Relaxed structures: ZrPdAg

Films of ZrPdAg with (110) faces were cut to different thicknesses. Each has the bulk's composition, and bare surfaces. The in-plane lattice was held at the bulk's, and all atoms relaxed.

ZrPdAg (I4mm), relaxed in r2SCAN+SOC:
{"group": "I4mm", "cell": {"a": 3.508, "c": 8.756}, "sites": [["Ag", "2a", 0, 0, 0.3244], ["Pd", "2a", 0, 0, 0.6541], ["Zr", "2a", 0, 0, 0.9998]]}

The (110) surface of ZrPdAg (I4mm), 4.9 Å film, relaxed in r2SCAN:
6
Lattice="5.0326 0.0035 0 -2.4491 4.3154 0 0 0 15.4605" pbc="T T F"
Ag 1.309 0.743 6.428
Zr -1.218 2.162 6.546
Pd 1.433 3.666 6.68
Pd 2.658 1.508 8.78
Zr 0.007 0.004 8.915
Ag 0.085 2.901 9.032

The (110) surface of ZrPdAg (I4mm), 4.9 Å film, relaxed in PBEsol:
6
Lattice="4.9851 0 0 -2.4289 4.2798 0 0 0 15.4605" pbc="T T F"
Ag 1.294 0.734 6.446
Zr -1.201 2.148 6.548
Pd 1.413 3.631 6.691
Pd 2.627 1.491 8.77
Zr 0.014 0.008 8.913
Ag 0.079 2.874 9.015

The (110) surface of ZrPdAg (I4mm), 4.9 Å film, relaxed in r2SCAN+SOC:
6
Lattice="5.032 0.0036 0 -2.4487 4.3148 0 0 0 15.4605" pbc="T T F"
Ag 1.309 0.743 6.431
Zr -1.217 2.162 6.545
Pd 1.433 3.665 6.68
Pd 2.657 1.508 8.78
Zr 0.008 0.004 8.916
Ag 0.085 2.9 9.03

The (110) surface of ZrPdAg (I4mm), 7.4 Å film, relaxed in r2SCAN:
9
Lattice="5.0326 0.0035 0 -2.4491 4.3154 0 0 0 17.921" pbc="T T F"
Ag 1.324 0.751 6.475
Zr 3.805 2.159 6.508
Pd 1.411 3.654 6.652
Zr 0.021 0.012 8.961
Pd 2.672 1.516 8.961
Ag 0.091 2.904 8.961
Pd 1.411 3.654 11.269
Ag 1.324 0.751 11.446
Zr 3.805 2.159 11.413

The (110) surface of ZrPdAg (I4mm), 7.4 Å film, relaxed in PBEsol:
9
Lattice="4.9851 0 0 -2.4289 4.2798 0 0 0 17.921" pbc="T T F"
Ag 1.311 0.744 6.506
Zr -1.212 2.141 6.522
Pd 1.392 3.619 6.667
Zr 0.025 0.014 8.961
Pd 2.642 1.5 8.961
Ag 0.085 2.878 8.961
Pd 1.392 3.619 11.254
Ag 1.311 0.744 11.415
Zr -1.212 2.141 11.399

The (110) surface of ZrPdAg (I4mm), 7.4 Å film, relaxed in r2SCAN+SOC:
9
Lattice="5.032 0.0036 0 -2.4487 4.3148 0 0 0 17.921" pbc="T T F"
Ag 1.324 0.751 6.476
Zr 3.805 2.16 6.508
Pd 1.411 3.653 6.653
Zr 0.021 0.012 8.961
Pd 2.671 1.516 8.961
Ag 0.09 2.904 8.961
Pd 1.411 3.653 11.268
Ag 1.324 0.751 11.445
Zr 3.805 2.16 11.413

The (110) surface of ZrPdAg (I4mm), 9.8 Å film, relaxed in r2SCAN:
12
Lattice="5.0326 0.0035 0 -2.4491 4.3154 0 0 0 20.3816" pbc="T T F"
Ag 1.314 0.746 6.465
Zr -1.224 2.158 6.496
Pd 1.404 3.649 6.646
Zr 0.007 0.004 8.927
Pd 2.667 1.513 8.912
Ag 0.108 2.914 9.001
Ag 1.333 0.756 11.381
Zr -1.218 2.161 11.454
Pd 1.442 3.671 11.47
Pd 2.628 1.492 13.735
Zr 0 0 13.886
Ag 0.089 2.903 13.917

The (110) surface of ZrPdAg (I4mm), 9.8 Å film, relaxed in PBEsol:
12
Lattice="4.9851 0 0 -2.4289 4.2798 0 0 0 20.3816" pbc="T T F"
Ag 1.3 0.738 6.499
Zr -1.208 2.143 6.521
Pd 1.385 3.615 6.671
Zr 0.011 0.006 8.94
Pd 2.635 1.496 8.921
Ag 0.104 2.888 9.009
Ag 1.318 0.748 11.372
Zr -1.204 2.146 11.442
Pd 1.421 3.636 11.461
Pd 2.599 1.475 13.71
Zr 0.006 0.003 13.861
Ag 0.086 2.878 13.882

The (110) surface of ZrPdAg (I4mm), 9.8 Å film, relaxed in r2SCAN+SOC:
12
Lattice="5.032 0.0036 0 -2.4487 4.3148 0 0 0 20.3816" pbc="T T F"
Ag 1.314 0.746 6.467
Zr -1.223 2.158 6.495
Pd 1.403 3.649 6.647
Zr 0.007 0.004 8.928
Pd 2.666 1.513 8.912
Ag 0.108 2.913 9
Ag 1.332 0.756 11.381
Zr -1.218 2.161 11.454
Pd 1.441 3.67 11.469
Pd 2.628 1.491 13.734
Zr 0.001 0.001 13.887
Ag 0.089 2.903 13.914

The (110) surface of ZrPdAg (I4mm), 12.3 Å film, relaxed in r2SCAN+SOC:
15
Lattice="5.032 0.0036 0 -2.4487 4.3148 0 0 0 22.8421" pbc="T T F"
Ag 1.315 0.746 6.453
Zr -1.223 2.158 6.493
Pd 1.405 3.649 6.636
Zr 0.013 0.008 8.929
Pd 2.659 1.509 8.91
Ag 0.106 2.913 8.984
Ag 1.342 0.761 11.421
Zr 3.798 2.155 11.421
Pd 1.415 3.655 11.421
Zr 0.013 0.008 13.913
Pd 2.659 1.509 13.932
Ag 0.106 2.913 13.858
Pd 1.405 3.649 16.206
Zr -1.223 2.158 16.349
Ag 1.315 0.746 16.389
